Relaxed structures: VSi2

In VSi2, every Si atom was replaced by Ga, As, Sn or Pb. Each began in the structure of VSi2, and the atoms and the lattice relaxed within its symmetry.

VSi2 (P6222), relaxed in revTPSS (VASP):
{"group": "P6_222", "cell": {"a": 4.519, "c": 6.319}, "sites": [["Si", "6j", 0.1629, 0.3259, 0.5], ["V", "3d", 0, 0.5, "1/6"]]}

VGa2 (P6222), unstable to distortion according to a learned potential, relaxed in revTPSS (VASP):
{"group": "P6_222", "cell": {"a": 4.8, "c": 6.536}, "sites": [["Ga", "6j", 0.1759, 0.3519, 0.5], ["V", "3d", 0, 0.5, "1/6"]]}

VAs2 (P6222), unstable to distortion according to a learned potential, relaxed in PBEsol (Quantum ESPRESSO):
{"group": "P6_222", "cell": {"a": 4.724, "c": 7.022}, "sites": [["As", "6j", 0.1667, 0.3333, 0.5], ["V", "3d", 0, 0.5, "1/6"]]}

VAs2 (P6222), unstable to distortion according to a learned potential, relaxed in revTPSS (VASP):
{"group": "P6_222", "cell": {"a": 4.715, "c": 7.028}, "sites": [["As", "6j", 0.1666, 0.3331, 0.5], ["V", "3d", 0, 0.5, "1/6"]]}

VSn2 (P6222), spin-polarized, relaxed in revTPSS (VASP) (doubtful):
{"group": "P6_222", "cell": {"a": 5.209, "c": 7.332}, "sites": [["Sn", "6j", 0.1696, 0.3392, 0.5], ["V", "3d", 0, 0.5, "1/6"]]}

VPb2 (P6222), spin-polarized, unstable to distortion according to a learned potential, relaxed in PBEsol (Quantum ESPRESSO):
{"group": "P6_222", "cell": {"a": 5.509, "c": 7.55}, "sites": [["Pb", "6j", 0.1736, 0.3471, 0.5], ["V", "3d", 0, 0.5, "1/6"]]}

VPb2 (P6222), spin-polarized, unstable to distortion according to a learned potential, relaxed in revTPSS (VASP):
{"group": "P6_222", "cell": {"a": 5.525, "c": 7.562}, "sites": [["Pb", "6j", 0.1733, 0.3466, 0.5], ["V", "3d", 0, 0.5, "1/6"]]}

VAs2 (P6222), held on the lattice of VSi2, relaxed in PBEsol (Quantum ESPRESSO):
{"group": "P6_222", "cell": {"a": 4.523, "c": 6.316}, "sites": [["As", "6j", 0.1671, 0.3342, 0.5], ["V", "3d", 0, 0.5, "1/6"]]}

VAs2 (P6222), held on the lattice of VSi2, relaxed in revTPSS (VASP):
{"group": "P6_222", "cell": {"a": 4.519, "c": 6.319}, "sites": [["As", "6j", 0.1668, 0.3335, 0.5], ["V", "3d", 0, 0.5, "1/6"]]}
